Relaxed structures: IrNiGaBi

Films of IrNiGaBi with (100) faces were cut to different thicknesses. Each has the bulk's composition, and bare surfaces. Indices refer to the conventional cell of the ordered crystal (Pmn21). On the hexagonal axes of the simpler crystal in which Ni and Ir aren't told apart, (100) is of the type {11-20}. The in-plane lattice was held at the bulk's, and all atoms relaxed.

IrNiGaBi (Pmn21), relaxed in PBEsol (VASP):
{"group": "Pmn2_1", "cell": {"a": 3.914, "b": 5.248, "c": 6.862}, "sites": [["Bi", "2a", 0, 0.5207, 0.0835], ["Ga", "2a", 0, 0.0035, 0.414], ["Ir", "2a", 0, 0.7767, 0.7387], ["Ni", "2a", 0, 0.2432, 0.7638]]}

The (100) surface of IrNiGaBi (Pmn21), 3.9 Å film, relaxed in r2SCAN (VASP):
8
Lattice="5.2824 0 0 0 6.8826 0 0 0 14.9572" pbc="T T F"
Bi 2.876 3.412 5.875
Ga 0.439 0.012 6.815
Ir 3.86 5.466 7.354
Ni 3.929 1.433 7.45
Ni 1.354 4.875 7.507
Ir 1.423 2.025 7.604
Ga 4.844 3.453 8.143
Bi 2.406 6.854 9.082

The (100) surface of IrNiGaBi (Pmn21), 3.9 Å film, relaxed in PBEsol (VASP):
8
Lattice="5.2478 0 0 0 6.8623 0 0 0 14.9572" pbc="T T F"
Bi 2.869 3.409 5.885
Ga 0.453 0.009 6.782
Ni 3.909 1.418 7.448
Ir 3.84 5.457 7.359
Ni 1.339 4.85 7.509
Ir 1.408 2.026 7.598
Ga 4.795 3.441 8.175
Bi 2.379 6.84 9.072

The (100) surface of IrNiGaBi (Pmn21), 5.9 Å film, relaxed in r2SCAN (VASP):
12
Lattice="5.2824 0 0 0 6.8826 0 0 0 16.9144" pbc="T T F"
Bi 2.69 2.876 6.293
Ir 4.109 5.192 6.523
Ni 1.296 5.069 6.642
Ga 0.041 0.384 6.896
Ir 1.202 1.923 8.457
Ni 3.951 1.894 8.457
Ga 5.19 4.093 8.457
Bi 2.673 6.343 8.457
Ga 0.041 0.384 10.019
Ni 1.296 5.069 10.272
Ir 4.109 5.192 10.392
Bi 2.69 2.876 10.621

The (100) surface of IrNiGaBi (Pmn21), 5.9 Å film, relaxed in PBEsol (VASP):
12
Lattice="5.2478 0 0 0 6.8623 0 0 0 16.9144" pbc="T T F"
Bi 2.684 2.86 6.311
Ir 4.069 5.179 6.523
Ni 1.287 5.052 6.64
Ga 0.04 0.386 6.895
Ir 1.204 1.927 8.457
Ni 3.933 1.878 8.457
Ga 5.151 4.086 8.457
Bi 2.645 6.329 8.457
Ga 0.04 0.386 10.019
Ni 1.287 5.052 10.274
Ir 4.069 5.179 10.391
Bi 2.684 2.86 10.603

The (100) surface of IrNiGaBi (Pmn21), 7.8 Å film, relaxed in r2SCAN (VASP):
16
Lattice="5.2824 0 0 0 6.8826 0 0 0 18.8716" pbc="T T F"
Bi 2.659 2.887 5.932
Ir 4.15 4.898 6.918
Ga 0.013 0.198 6.956
Ni 1.319 4.823 7.005
Ir 1.194 2.037 8.088
Ni 3.941 2.043 8.083
Bi 2.667 6.475 8.529
Ga 0.013 4.17 8.911
Ga 5.27 0.729 9.96
Bi 2.615 3.034 10.342
Ni 1.341 5.484 10.789
Ir 4.088 5.478 10.784
Ni 3.963 1.381 11.867
Ga 5.269 3.639 11.916
Ir 1.133 1.456 11.953
Bi 2.624 6.329 12.94

The (100) surface of IrNiGaBi (Pmn21), 7.8 Å film, relaxed in PBEsol (VASP):
16
Lattice="5.2478 0 0 0 6.8623 0 0 0 18.8716" pbc="T T F"
Bi 2.678 2.863 5.907
Ga 0.018 0.183 6.965
Ir 4.126 4.856 6.966
Ni 1.335 4.75 7.063
Ir 1.195 2.073 8.048
Ni 3.919 2.08 8.084
Bi 2.644 6.474 8.547
Ga 0.011 4.171 8.978
Ga 5.237 0.74 9.893
Bi 2.604 3.043 10.325
Ni 1.329 5.511 10.788
Ir 4.053 5.504 10.824
Ni 3.913 1.319 11.809
Ir 1.122 1.424 11.905
Ga 5.229 3.614 11.907
Bi 2.57 6.294 12.965
